Relaxed structures: MgTiIr2

In MgTiIr2, every Ti atom was replaced by Hf or Ta. Each began in the structure of MgTiIr2, and the atoms and the lattice relaxed within its symmetry.

MgTiIr2 (Fm-3m), relaxed in r2SCAN (VASP):
{"group": "Fm-3m", "cell": {"a": 6.156}, "sites": [["Ir", "8c", 0.25, 0.25, 0.25], ["Mg", "4a", 0, 0, 0], ["Ti", "4b", 0, 0, 0.5]]}

MgTiIr2 (Fm-3m), relaxed in PBEsol (VASP):
{"group": "Fm-3m", "cell": {"a": 6.128}, "sites": [["Ir", "8c", 0.25, 0.25, 0.25], ["Mg", "4a", 0, 0, 0], ["Ti", "4b", 0, 0, 0.5]]}

MgTiIr2 (Fm-3m), relaxed in LDA (GPAW):
{"group": "Fm-3m", "cell": {"a": 6.078}, "sites": [["Ir", "8c", 0.25, 0.25, 0.25], ["Mg", "4a", 0, 0, 0], ["Ti", "4b", 0, 0, 0.5]]}

MgTiIr2 (Fm-3m), relaxed in LAK (VASP):
{"group": "Fm-3m", "cell": {"a": 6.192}, "sites": [["Ir", "8c", 0.25, 0.25, 0.25], ["Mg", "4a", 0, 0, 0], ["Ti", "4b", 0, 0, 0.5]]}

MgHfIr2 (Fm-3m), relaxed in LDA (GPAW):
{"group": "Fm-3m", "cell": {"a": 6.268}, "sites": [["Hf", "4b", 0, 0, 0.5], ["Ir", "8c", 0.25, 0.25, 0.25], ["Mg", "4a", 0, 0, 0]]}

MgHfIr2 (Fm-3m), relaxed in LAK (VASP):
{"group": "Fm-3m", "cell": {"a": 6.384}, "sites": [["Hf", "4b", 0, 0, 0.5], ["Ir", "8c", 0.25, 0.25, 0.25], ["Mg", "4a", 0, 0, 0]]}

MgTaIr2 (Fm-3m), unstable to distortion according to a learned potential, relaxed in LAK (VASP):
{"group": "Fm-3m", "cell": {"a": 6.327}, "sites": [["Ir", "8c", 0.25, 0.25, 0.25], ["Mg", "4a", 0, 0, 0], ["Ta", "4b", 0, 0, 0.5]]}

MgHfIr2 (Fm-3m), held on the lattice of MgTiIr2, relaxed in r2SCAN (VASP):
{"group": "Fm-3m", "cell": {"a": 6.156}, "sites": [["Hf", "4b", 0, 0, 0.5], ["Ir", "8c", 0.25, 0.25, 0.25], ["Mg", "4a", 0, 0, 0]]}

MgHfIr2 (Fm-3m), held on the lattice of MgTiIr2, relaxed in PBEsol (VASP):
{"group": "Fm-3m", "cell": {"a": 6.128}, "sites": [["Hf", "4b", 0, 0, 0.5], ["Ir", "8c", 0.25, 0.25, 0.25], ["Mg", "4a", 0, 0, 0]]}

MgHfIr2 (Fm-3m), held on the lattice of MgTiIr2, relaxed in LDA (GPAW):
{"group": "Fm-3m", "cell": {"a": 6.078}, "sites": [["Hf", "4b", 0, 0, 0.5], ["Ir", "8c", 0.25, 0.25, 0.25], ["Mg", "4a", 0, 0, 0]]}

MgHfIr2 (Fm-3m), held on the lattice of MgTiIr2, relaxed in LAK (VASP):
{"group": "Fm-3m", "cell": {"a": 6.192}, "sites": [["Hf", "4b", 0, 0, 0.5], ["Ir", "8c", 0.25, 0.25, 0.25], ["Mg", "4a", 0, 0, 0]]}
